Relaxed structures: LiGaO2

Films of LiGaO2 with (001) faces were cut to different thicknesses. Each has the bulk's composition, and bare surfaces. The in-plane lattice was held at the bulk's, and all atoms relaxed.

The (001) surface of LiGaO2 (I41/amd), 4.3 Å film, relaxed in PBEsol (Quantum ESPRESSO):
8
Lattice="4.0436 0 0 0 4.0436 0 0 0 15.4923" pbc="T T F"
O 2.022 0 6.503
Ga 0 0 6.724
Li 2.022 2.022 6.697
O 0 2.022 6.815
O 0 0 8.678
Li 2.022 0 8.795
Ga 0 2.022 8.768
O 2.022 2.022 8.989

The (001) surface of LiGaO2 (I41/amd), 6.4 Å film, relaxed in PBEsol (Quantum ESPRESSO):
12
Lattice="4.0436 0 0 0 4.0436 0 0 0 17.6229" pbc="T T F"
O 2.022 0 6.462
Li 2.022 2.022 6.556
Ga 0 0 6.721
O 0 2.022 6.828
O 0 0 8.638
Li 2.022 0 8.811
Ga 0 2.022 8.811
O 2.022 2.022 8.984
O 0 2.022 10.795
Ga 2.022 2.022 10.902
Li 0 0 11.067
O 2.022 0 11.161

The (001) surface of LiGaO2 (I41/amd), 8.5 Å film, relaxed in PBEsol (Quantum ESPRESSO):
16
Lattice="4.0436 0 0 0 4.0436 0 0 0 19.7534" pbc="T T F"
O 2.022 0 6.466
Li 2.022 2.022 6.554
Ga 0 0 6.705
O 0 2.022 6.81
O 0 0 8.618
Li 2.022 0 8.686
Ga 0 2.022 8.812
O 2.022 2.022 8.995
O 0 2.022 10.758
Ga 2.022 2.022 10.942
Li 0 0 11.067
O 2.022 0 11.136
O 2.022 2.022 12.943
Ga 2.022 0 13.049
Li 0 2.022 13.2
O 0 0 13.287

The (001) surface of LiGaO2 (I41/amd), 10.7 Å film, relaxed in PBEsol (Quantum ESPRESSO):
20
Lattice="4.0436 0 0 0 4.0436 0 0 0 21.884" pbc="T T F"
O 2.022 0 6.473
Li 2.022 2.022 6.567
Ga 0 0 6.707
O 0 2.022 6.807
O 0 0 8.623
Li 2.022 0 8.687
Ga 0 2.022 8.805
O 2.022 2.022 8.984
O 0 2.022 10.743
Li 0 0 10.942
Ga 2.022 2.022 10.942
O 2.022 0 11.141
O 2.022 2.022 12.9
Ga 2.022 0 13.079
Li 0 2.022 13.197
O 0 0 13.261
O 2.022 0 15.077
Ga 0 0 15.177
Li 2.022 2.022 15.318
O 0 2.022 15.411
